Relaxed structures: MgV6P4

In MgV6P4, one P atom in 12 (6-fold site) was replaced by C, Se or Sb. All runs used one cell of 33 atoms, in which the atoms and the lattice relaxed.

MgV6P4 (P-6m2), relaxed in r2SCAN:
{"group": "P-6m2", "cell": {"a": 7.24, "c": 3.272}, "sites": [["Mg", "1a", 0, 0, 0], ["P", "1c", "1/3", "2/3", 0], ["P", "3k", 0.358, 0.179, 0.5], ["V", "3j", 0.5318, 0.0636, 0], ["V", "3k", 0.202, 0.404, 0.5]]}

MgV6P4 (P-6m2), relaxed in PBEsol:
{"group": "P-6m2", "cell": {"a": 7.225, "c": 3.221}, "sites": [["Mg", "1a", 0, 0, 0], ["P", "1c", "1/3", "2/3", 0], ["P", "3k", 0.3628, 0.1814, 0.5], ["V", "3j", 0.532, 0.0641, 0], ["V", "3k", 0.2008, 0.4015, 0.5]]}

MgV6P4 (P-6m2), relaxed in HSE06:
{"group": "P-6m2", "cell": {"a": 7.2, "c": 3.246}, "sites": [["Mg", "1a", 0, 0, 0], ["P", "1c", "1/3", "2/3", 0], ["P", "3k", 0.3639, 0.1819, 0.5], ["V", "3j", 0.5282, 0.0565, 0], ["V", "3k", 0.202, 0.404, 0.5]]}

C substituting for P (6-fold site) in MgV6P4 (P-6m2), 1 in 12, relaxed in r2SCAN:
33
Lattice="7.1681 0.0203 3.2632 -3.5665 6.2179 3.2632 -3.6018 -6.2385 3.2636" pbc="T T T"
V 3.715 0.479 3.152
V -1.449 -3.318 3.281
P 3.573 -2.063 3.263
Mg 0.022 -0.013 3.263
V -2.117 2.938 3.253
P -1.679 -5.137 4.884
C 1.643 -5.108 4.895
V 3.456 -3.76 4.889
V -3.606 -3.722 4.925
P 0.008 -2.216 4.906
V -5.016 -1.263 4.895
V -2.182 -1.255 4.865
V 4.98 -1.262 4.914
V 2.17 -1.228 4.892
P -5.25 1.105 4.931
P -1.886 1.102 4.869
P 1.942 1.121 4.867
P 5.271 1.102 4.921
V 0.016 2.536 4.876
P -3.567 3.976 4.923
P 3.586 4.014 4.859
V -1.418 4.952 4.897
V 1.418 5.105 4.901
V 1.437 -3.488 6.415
Mg 3.47 -6.188 6.503
V -1.452 -3.325 6.51
P 3.534 -2.113 6.523
P -3.571 -2.025 6.53
V 3.565 0.384 6.537
V 2.148 2.919 6.526
Mg -0.074 0.068 6.551
V -3.429 0.479 6.639
V -2.124 2.761 6.638

C substituting for P (6-fold site) in MgV6P4 (P-6m2), 1 in 12, relaxed in PBEsol:
33
Lattice="7.1529 0.0239 3.214 -3.5557 6.2065 3.214 -3.5969 -6.2301 3.2136" pbc="T T T"
V 3.707 0.476 3.102
V -1.456 -3.316 3.231
Mg 0.016 -0.009 3.214
Mg 7.068 0.049 3.207
V -2.105 2.925 3.21
P -1.663 -5.109 4.815
C 1.567 -5.058 4.821
V 3.464 -3.773 4.813
P -0.004 -2.235 4.826
V -5.023 -1.253 4.821
V -2.177 -1.243 4.788
V 2.148 -1.224 4.808
V 4.981 -1.249 4.842
P -1.905 1.112 4.795
P 1.968 1.131 4.788
P 5.237 1.118 4.847
V 0.016 2.517 4.8
P 3.589 3.967 4.783
V -1.422 4.958 4.834
V 1.443 5.093 4.829
V -3.609 -3.723 4.854
P -5.197 1.115 4.858
P -3.551 3.936 4.854
V 1.43 -3.471 6.312
V -1.453 -3.311 6.41
P 3.521 -2.108 6.419
P -3.567 -2.019 6.437
Mg -0.064 0.061 6.435
V 3.568 0.385 6.432
V 2.152 2.911 6.428
P 0.021 4.142 6.428
V -3.432 0.474 6.543
V -2.114 2.759 6.539

C substituting for P (6-fold site) in MgV6P4 (P-6m2), 1 in 12, relaxed in HSE06:
33
Lattice="7.131 0.0036 3.239 -3.5624 6.1774 3.239 -3.5714 -6.1859 3.2452" pbc="T T T"
V 3.692 0.444 3.132
P 3.541 -2.046 3.241
Mg 0.038 -0.024 3.241
Mg 7.045 0.017 3.234
V -2.106 2.948 3.226
V -1.457 -3.267 3.263
P -1.626 -5.084 4.845
V -2.162 -1.242 4.833
P -1.891 1.112 4.821
P 1.956 1.121 4.828
V 0.023 2.519 4.84
P 3.551 3.937 4.815
V -1.422 4.909 4.848
C 1.581 -5.039 4.864
V -3.579 -3.696 4.895
V 3.439 -3.741 4.857
P 0.017 -2.239 4.882
V 4.96 -1.279 4.881
V -4.997 -1.241 4.864
V 2.167 -1.223 4.873
P -5.199 1.13 4.906
P 5.221 1.082 4.9
P -3.557 3.92 4.893
V 1.394 5.066 4.864
V 1.459 -3.481 6.377
V -1.473 -3.293 6.464
P 3.515 -2.111 6.488
P -3.55 -2 6.478
Mg -0.056 0.064 6.487
V 3.523 0.35 6.495
V 2.093 2.91 6.48
V -3.392 0.465 6.589
V -2.103 2.755 6.589

Se substituting for P (6-fold site) in MgV6P4 (P-6m2), 1 in 12, relaxed in r2SCAN:
33
Lattice="7.2813 -0.0334 3.2788 -3.6696 6.289 3.2788 -3.6113 -6.255 3.278" pbc="T T T"
V 1.463 -3.288 3.229
V -1.466 -3.338 3.274
P -3.614 -2.063 3.278
P 3.646 -2.105 3.279
Mg -0.003 0.002 3.279
V 3.579 0.378 3.328
V -2.195 2.952 3.283
P -0.02 4.161 3.279
Mg -3.595 6.264 3.32
Se 1.71 -5.157 4.917
P -1.661 -5.136 4.929
V -3.61 -3.724 4.91
V 3.716 -3.734 4.915
P 0.007 -2.248 4.906
V -2.191 -1.266 4.925
V 2.216 -1.287 4.921
V 5.093 -1.283 4.907
V -5.06 -1.249 4.917
P -5.34 1.143 4.899
P -1.971 1.13 4.917
P 1.943 1.115 4.925
P 5.317 1.109 4.919
V -0.011 2.52 4.929
P -3.664 4.049 4.911
P 3.622 4.02 4.936
V 1.423 4.938 4.921
V -1.447 5.014 4.915
Mg 0.059 -0.052 6.516
V -3.716 0.405 6.512
V -1.453 -3.317 6.561
V 1.462 -3.272 6.602
V 3.628 0.392 6.553
V 2.141 2.935 6.557

Se substituting for P (6-fold site) in MgV6P4 (P-6m2), 1 in 12, relaxed in PBEsol:
33
Lattice="7.2641 -0.032 3.2294 -3.6598 6.275 3.2294 -3.6043 -6.2429 3.2292" pbc="T T T"
V -1.456 -3.328 3.223
P -3.606 -2.061 3.231
P 3.639 -2.101 3.229
Mg 0.001 0 3.229
V -2.191 2.946 3.232
V 2.154 2.925 3.235
P -0.018 4.154 3.228
V 3.579 0.379 3.277
Mg -3.59 6.251 3.263
Se 1.671 -5.127 4.844
V -3.606 -3.734 4.836
V 3.692 -3.743 4.843
P 0.007 -2.274 4.836
V 2.2 -1.279 4.847
V 5.092 -1.272 4.835
V -5.059 -1.241 4.844
P -1.995 1.145 4.837
P -5.303 1.157 4.826
P -3.654 4.011 4.834
V 1.428 4.949 4.845
V -1.452 5.009 4.841
P -1.631 -5.112 4.852
V -2.173 -1.253 4.852
P 1.963 1.127 4.854
P 5.275 1.123 4.851
V -0.012 2.501 4.853
P 3.611 3.982 4.862
Mg 0.056 -0.049 6.425
V -3.695 0.406 6.414
V -2.198 2.986 6.411
V 1.461 -3.278 6.504
V 3.617 0.392 6.456
V 2.14 2.927 6.459

Se substituting for P (6-fold site) in MgV6P4 (P-6m2), 1 in 12, relaxed in HSE06:
33
Lattice="7.2473 -0.0359 3.2486 -3.6547 6.2584 3.2486 -3.5912 -6.2202 3.2456" pbc="T T T"
V -1.499 -3.314 3.237
V 1.485 -3.253 3.208
P -3.596 -2.059 3.241
P 3.629 -2.094 3.248
Mg -0.01 0.007 3.248
V 3.561 0.342 3.287
V -2.135 2.955 3.258
P -0.014 4.145 3.254
Mg -3.578 6.235 3.289
P -1.629 -5.086 4.889
Se 1.684 -5.118 4.87
V -3.592 -3.698 4.869
V 3.705 -3.72 4.863
P 0 -2.265 4.852
V -2.184 -1.258 4.872
V 2.203 -1.274 4.871
V 5.067 -1.273 4.859
V -5.034 -1.239 4.87
P -1.998 1.143 4.879
P 1.966 1.134 4.875
P 5.26 1.124 4.864
P -5.275 1.156 4.851
V -0.018 2.508 4.885
P -3.653 3.991 4.869
P 3.61 3.956 4.893
V 1.42 4.912 4.881
V -1.449 4.989 4.873
V -1.47 -3.263 6.504
V 1.488 -3.231 6.521
Mg 0.059 -0.053 6.454
V 3.621 0.337 6.486
V -3.703 0.367 6.469
V 2.098 2.938 6.496

Sb substituting for P (6-fold site) in MgV6P4 (P-6m2), 1 in 12, relaxed in r2SCAN:
33
Lattice="7.314 -0.0093 3.2976 -3.665 6.3295 3.2976 -3.6472 -6.3171 3.2935" pbc="T T T"
V 1.474 -3.227 3.2
V -1.494 -3.363 3.298
P 3.66 -2.112 3.296
P -3.619 -2.035 3.308
Mg -0.021 0.014 3.296
V -3.652 0.454 3.295
V -2.218 2.937 3.298
P -0.046 4.153 3.284
Mg -3.542 6.298 3.332
V 3.533 0.339 3.393
Sb 1.719 -5.203 4.943
V -3.637 -3.762 4.901
P 0.006 -2.265 4.932
V -5.09 -1.272 4.943
V 2.222 -1.286 4.945
V 5.101 -1.262 4.922
P -5.344 1.137 4.911
P 5.339 1.143 4.927
P -3.682 4.094 4.921
V 1.44 4.882 4.92
V -1.439 5.05 4.945
P -1.681 -5.188 4.954
V 3.807 -3.695 4.97
V -2.206 -1.285 4.985
P -1.985 1.136 4.963
P 1.928 1.135 4.969
V -0.021 2.545 4.968
P 3.658 4.052 4.979
V -3.778 0.329 6.504
V -1.481 -3.34 6.588
Mg 0.09 -0.089 6.558
V 2.174 2.959 6.594
V 1.494 -3.217 6.679

Sb substituting for P (6-fold site) in MgV6P4 (P-6m2), 1 in 12, relaxed in PBEsol:
33
Lattice="7.2982 -0.0107 3.2477 -3.6584 6.315 3.2477 -3.6375 -6.3004 3.2426" pbc="T T T"
V 1.47 -3.228 3.144
V -1.481 -3.357 3.24
P 3.652 -2.107 3.246
Mg -0.023 0.015 3.246
V -2.215 2.935 3.25
P -0.039 4.144 3.234
P -3.606 -2.036 3.258
V 3.532 0.344 3.349
Mg -3.536 6.285 3.279
V -3.623 -3.769 4.83
V 5.104 -1.249 4.848
P -5.319 1.149 4.831
P -3.678 4.058 4.842
V 1.44 4.886 4.848
P -1.646 -5.161 4.88
Sb 1.702 -5.181 4.867
V 3.788 -3.699 4.892
P 0.011 -2.292 4.855
V -5.084 -1.263 4.867
V -2.183 -1.276 4.905
V 2.21 -1.278 4.872
P -2.014 1.15 4.889
P 1.947 1.148 4.897
P 5.297 1.161 4.851
V -0.023 2.522 4.892
P 3.645 4.024 4.909
V -1.445 5.043 4.868
V -3.769 0.335 6.401
V -1.469 -3.337 6.494
Mg 0.089 -0.089 6.461
V 3.65 0.442 6.49
V 2.165 2.955 6.494
V 1.488 -3.212 6.581

Sb substituting for P (6-fold site) in MgV6P4 (P-6m2), 1 in 12, relaxed in HSE06:
33
Lattice="7.2652 0.0039 3.2761 -3.6292 6.2938 3.2761 -3.6337 -6.2938 3.271" pbc="T T T"
V 1.485 -3.194 3.184
V -1.517 -3.334 3.273
P -3.617 -2.052 3.285
P 3.624 -2.09 3.274
Mg -0.02 0.013 3.274
V -3.6 0.372 3.272
V -2.121 2.934 3.276
P -0.03 4.161 3.264
Mg -3.514 6.265 3.317
V 3.51 0.313 3.365
Sb 1.688 -5.169 4.91
P -1.655 -5.15 4.919
V -3.629 -3.744 4.892
V 3.78 -3.668 4.926
P 0 -2.283 4.901
V -5.069 -1.268 4.91
V -2.204 -1.277 4.928
V 2.197 -1.267 4.908
V 5.053 -1.243 4.898
P -5.267 1.145 4.877
P -1.991 1.143 4.934
P 1.952 1.156 4.94
P 5.281 1.159 4.891
V -0.025 2.542 4.927
P -3.653 4.028 4.885
P 3.641 3.996 4.948
V 1.439 4.857 4.899
V -1.432 5.027 4.917
V -1.503 -3.31 6.547
Mg 0.084 -0.083 6.508
V -3.747 0.297 6.465
V 1.502 -3.191 6.631
V 2.129 2.971 6.551
